Relaxed structures: K6Hg3O

Hydrostatic pressure was applied to K6Hg3O. The atoms and the lattice relaxed at each pressure.

K6Hg3O (C2/m), relaxed in optPBE-vdW (VASP):
{"group": "C2/m", "cell": {"a": 13.244, "b": 7.892, "c": 7.395, "beta": 98.12}, "sites": [["Hg", "2a", 0, 0, 0], ["Hg", "4i", 0.169, 0, 0.7685], ["K", "4i", 0.1382, 0.5, 0.8095], ["K", "8j", 0.1021, 0.2673, 0.3558], ["O", "2d", 0, 0.5, 0.5]]}

K6Hg3O (C2/m), relaxed in HSE06 (our DFT code):
{"group": "C2/m", "cell": {"a": 13.459, "b": 8.024, "c": 7.358, "beta": 96.46}, "sites": [["Hg", "2a", 0, 0, 0], ["Hg", "4i", 0.1661, 0, 0.7842], ["K", "4i", 0.1327, 0.5, 0.8001], ["K", "8j", 0.1011, 0.2708, 0.3553], ["O", "2d", 0, 0.5, 0.5]]}

K6Hg3O (C2/m), relaxed in LDA (CP2K):
{"group": "C2/m", "cell": {"a": 12.789, "b": 7.478, "c": 6.989, "beta": 96.59}, "sites": [["Hg", "2a", 0, 0, 0], ["Hg", "4i", 0.1694, 0, 0.7818], ["K", "4i", 0.1326, 0.5, 0.8126], ["K", "8j", 0.106, 0.263, 0.3586], ["O", "2d", 0, 0.5, 0.5]]}

K6Hg3O (C2/m), at 1 GPa, relaxed in r2SCAN (our DFT code) (doubtful: two programs disagree under PBEsol):
{"group": "C2/m", "cell": {"a": 13.097, "b": 7.509, "c": 6.991, "beta": 95.03}, "sites": [["Hg", "2a", 0, 0, 0], ["Hg", "4i", 0.1733, 0, 0.7896], ["K", "4i", 0.1267, 0.5, 0.8146], ["K", "8j", 0.1082, 0.2607, 0.3594], ["O", "2d", 0, 0.5, 0.5]]}

K6Hg3O (C2/m), at 1 GPa, relaxed in PBEsol (our DFT code) (doubtful: two programs disagree under PBEsol):
{"group": "C2/m", "cell": {"a": 13.035, "b": 7.437, "c": 6.931, "beta": 94.86}, "sites": [["Hg", "2a", 0, 0, 0], ["Hg", "4i", 0.1743, 0, 0.7925], ["K", "4i", 0.126, 0.5, 0.8151], ["K", "8j", 0.1087, 0.2602, 0.3597], ["O", "2d", 0, 0.5, 0.5]]}

K6Hg3O (C2/m), at 1 GPa, relaxed in optPBE-vdW (VASP):
{"group": "C2/m", "cell": {"a": 13.327, "b": 7.499, "c": 7.056, "beta": 95.14}, "sites": [["Hg", "2a", 0, 0, 0], ["Hg", "4i", 0.1784, 0, 0.7868], ["K", "4i", 0.1253, 0.5, 0.8174], ["K", "8j", 0.1086, 0.2588, 0.3603], ["O", "2d", 0, 0.5, 0.5]]}

K6Hg3O (C2/m), at 1 GPa, relaxed in HSE06 (our DFT code):
{"group": "C2/m", "cell": {"a": 13.354, "b": 7.636, "c": 7.052, "beta": 94.34}, "sites": [["Hg", "2a", 0, 0, 0], ["Hg", "4i", 0.1751, 0, 0.7968], ["K", "4i", 0.1236, 0.5, 0.8097], ["K", "8j", 0.1071, 0.2631, 0.3596], ["O", "2d", 0, 0.5, 0.5]]}

K6Hg3O (C2/m), at 1 GPa, relaxed in LDA (CP2K):
{"group": "C2/m", "cell": {"a": 12.606, "b": 7.24, "c": 6.863, "beta": 96.36}, "sites": [["Hg", "2a", 0, 0, 0], ["Hg", "4i", 0.1731, 0, 0.785], ["K", "4i", 0.1301, 0.5, 0.8185], ["K", "8j", 0.1086, 0.259, 0.3608], ["O", "2d", 0, 0.5, 0.5]]}

K6Hg3O (C2/m), at 2 GPa, relaxed in r2SCAN (our DFT code):
{"group": "C2/m", "cell": {"a": 14.002, "b": 7.247, "c": 6.167, "beta": 93.65}, "sites": [["Hg", "2a", 0, 0, 0], ["Hg", "4i", 0.1925, 0, 0.1497], ["K", "4i", 0.1064, 0.5, 0.1709], ["K", "8j", 0.1164, 0.2465, 0.6272], ["O", "2d", 0, 0.5, 0.5]]}

K6Hg3O (C2/m), at 2 GPa, relaxed in PBEsol (our DFT code):
{"group": "C2/m", "cell": {"a": 13.848, "b": 7.103, "c": 6.215, "beta": 92.41}, "sites": [["Hg", "2a", 0, 0, 0], ["Hg", "4i", 0.1929, 0, 0.1419], ["K", "4i", 0.1057, 0.5, 0.17], ["K", "8j", 0.1172, 0.2469, 0.6257], ["O", "2d", 0, 0.5, 0.5]]}

K6Hg3O (C2/m), at 2 GPa, relaxed in optPBE-vdW (VASP):
{"group": "C2/m", "cell": {"a": 14.316, "b": 7.245, "c": 6.142, "beta": 93.9}, "sites": [["Hg", "2a", 0, 0, 0], ["Hg", "4i", 0.1971, 0, 0.1481], ["K", "4i", 0.1051, 0.5, 0.1652], ["K", "8j", 0.117, 0.2439, 0.6241], ["O", "2d", 0, 0.5, 0.5]]}

K6Hg3O (C2/m), at 2 GPa, relaxed in HSE06 (our DFT code):
{"group": "C2/m", "cell": {"a": 13.9, "b": 7.295, "c": 6.489, "beta": 91.41}, "sites": [["Hg", "2a", 0, 0, 0], ["Hg", "4i", 0.191, 0, 0.1519], ["K", "4i", 0.1066, 0.5, 0.1795], ["K", "8j", 0.1147, 0.2516, 0.6302], ["O", "2d", 0, 0.5, 0.5]]}

K6Hg3O (C2/m), at 2 GPa, relaxed in WC (SIESTA):
{"group": "C2/m", "cell": {"a": 13.892, "b": 6.771, "c": 5.862, "beta": 94.6}, "sites": [["Hg", "2a", 0, 0, 0], ["Hg", "4i", 0.1972, 0, 0.1116], ["K", "4i", 0.1005, 0.5, 0.1471], ["K", "8j", 0.1226, 0.2409, 0.6089], ["O", "2d", 0, 0.5, 0.5]]}

K6Hg3O (C2/m), at 2 GPa, relaxed in LDA (CP2K):
{"group": "C2/m", "cell": {"a": 13.741, "b": 6.905, "c": 5.977, "beta": 93.03}, "sites": [["Hg", "2a", 0, 0, 0], ["Hg", "4i", 0.1956, 0, 0.1348], ["K", "4i", 0.1038, 0.5, 0.1622], ["K", "8j", 0.1184, 0.2435, 0.6193], ["O", "2d", 0, 0.5, 0.5]]}

K6Hg3O (C2/m), at 3 GPa, relaxed in r2SCAN (our DFT code):
{"group": "C2/m", "cell": {"a": 14.146, "b": 7.241, "c": 5.758, "beta": 96.62}, "sites": [["Hg", "2a", 0, 0, 0], ["Hg", "4i", 0.1959, 0, 0.1421], ["K", "4i", 0.1048, 0.5, 0.1549], ["K", "8j", 0.1172, 0.2415, 0.6168], ["O", "2d", 0, 0.5, 0.5]]}

K6Hg3O (C2/m), at 3 GPa, relaxed in PBEsol (our DFT code):
{"group": "C2/m", "cell": {"a": 13.906, "b": 6.97, "c": 5.951, "beta": 93.69}, "sites": [["Hg", "2a", 0, 0, 0], ["Hg", "4i", 0.196, 0, 0.1278], ["K", "4i", 0.1027, 0.5, 0.1575], ["K", "8j", 0.1192, 0.2428, 0.615], ["O", "2d", 0, 0.5, 0.5]]}

K6Hg3O (C2/m), at 3 GPa, relaxed in HSE06 (our DFT code) (doubtful: it relaxed to a cell whose proportions differ from the given one's by over 8%):
{"group": "C2/m", "cell": {"a": 13.982, "b": 7.121, "c": 6.191, "beta": 92.66}, "sites": [["Hg", "2a", 0, 0, 0], ["Hg", "4i", 0.1949, 0, 0.1305], ["K", "4i", 0.1021, 0.5, 0.1656], ["K", "8j", 0.1177, 0.2466, 0.6181], ["O", "2d", 0, 0.5, 0.5]]}

K6Hg3O (C2/m), at 3 GPa, relaxed in LDA (CP2K):
{"group": "C2/m", "cell": {"a": 13.812, "b": 6.823, "c": 5.717, "beta": 94.54}, "sites": [["Hg", "2a", 0, 0, 0], ["Hg", "4i", 0.1979, 0, 0.1264], ["K", "4i", 0.102, 0.5, 0.1497], ["K", "8j", 0.1194, 0.2398, 0.6097], ["O", "2d", 0, 0.5, 0.5]]}
